Relaxed structures: Sc4AlN5

A uniaxial stress strained Sc4AlN5 along [0001]. Positive strain is tensile. Indices refer to the conventional cell of the ordered crystal (R-3m). On the cubic axes of the simpler crystal in which Al and Sc aren't told apart, [0001] is of the type <111>. The atoms and the rest of the lattice relaxed, so that the only stress is the imposed one.

Sc4AlN5 (R-3m), -2.4% uniaxial strain along [0001], relaxed in PBEsol (VASP):
{"group": "R-3m", "cell": {"a": 3.128, "c": 37.045}, "sites": [["Al", "3a", 0, 0, 0], ["N", "3b", 0, 0, 0.5], ["N", "6c", 0, 0, 0.0981], ["N", "6c", 0, 0, 0.3038], ["Sc", "6c", 0, 0, 0.201], ["Sc", "6c", 0, 0, 0.397]]}

Sc4AlN5 (R-3m), -1.2% uniaxial strain along [0001], relaxed in PBEsol (VASP):
{"group": "R-3m", "cell": {"a": 3.12, "c": 37.5}, "sites": [["Al", "3a", 0, 0, 0], ["N", "3b", 0, 0, 0.5], ["N", "6c", 0, 0, 0.0981], ["N", "6c", 0, 0, 0.3038], ["Sc", "6c", 0, 0, 0.2009], ["Sc", "6c", 0, 0, 0.3971]]}

Sc4AlN5 (R-3m), +1.2% uniaxial strain along [0001], relaxed in PBEsol (VASP):
{"group": "R-3m", "cell": {"a": 3.107, "c": 38.411}, "sites": [["Al", "3a", 0, 0, 0], ["N", "3b", 0, 0, 0.5], ["N", "6c", 0, 0, 0.0981], ["N", "6c", 0, 0, 0.3038], ["Sc", "6c", 0, 0, 0.2009], ["Sc", "6c", 0, 0, 0.3971]]}

Sc4AlN5 (R-3m), +2.4% uniaxial strain along [0001], relaxed in PBEsol (VASP):
{"group": "R-3m", "cell": {"a": 3.101, "c": 38.867}, "sites": [["Al", "3a", 0, 0, 0], ["N", "3b", 0, 0, 0.5], ["N", "6c", 0, 0, 0.0982], ["N", "6c", 0, 0, 0.3037], ["Sc", "6c", 0, 0, 0.2009], ["Sc", "6c", 0, 0, 0.3972]]}

Sc4AlN5 (R-3m), +2.4% uniaxial strain along [0001], other dimensions held, relaxed in PBEsol (VASP):
{"group": "R-3m", "cell": {"a": 3.113, "c": 38.867}, "sites": [["Al", "3a", 0, 0, 0], ["N", "3b", 0, 0, 0.5], ["N", "6c", 0, 0, 0.0982], ["N", "6c", 0, 0, 0.3037], ["Sc", "6c", 0, 0, 0.2009], ["Sc", "6c", 0, 0, 0.3972]]}
